Relaxed structures: Ni2Al

In Ni2Al, every Ni atom was replaced by Co, Pt or Au. Each began in the structure of Ni2Al, and the atoms and the lattice relaxed within its symmetry.

Pt2Al (P-3m1), held on the lattice of Ni2Al, relaxed in r2SCAN:
{"group": "P-3m1", "cell": {"a": 3.979, "c": 4.909}, "sites": [["Al", "2d", "1/3", "2/3", 0.2498], ["Pt", "1a", 0, 0, 0], ["Pt", "1b", 0, 0, 0.5], ["Pt", "2d", "1/3", "2/3", 0.7498]]}

Pt2Al (P-3m1), held on the lattice of Ni2Al, relaxed in PBEsol:
{"group": "P-3m1", "cell": {"a": 3.975, "c": 4.905}, "sites": [["Al", "2d", "1/3", "2/3", 0.2502], ["Pt", "1a", 0, 0, 0], ["Pt", "1b", 0, 0, 0.5], ["Pt", "2d", "1/3", "2/3", 0.7502]]}
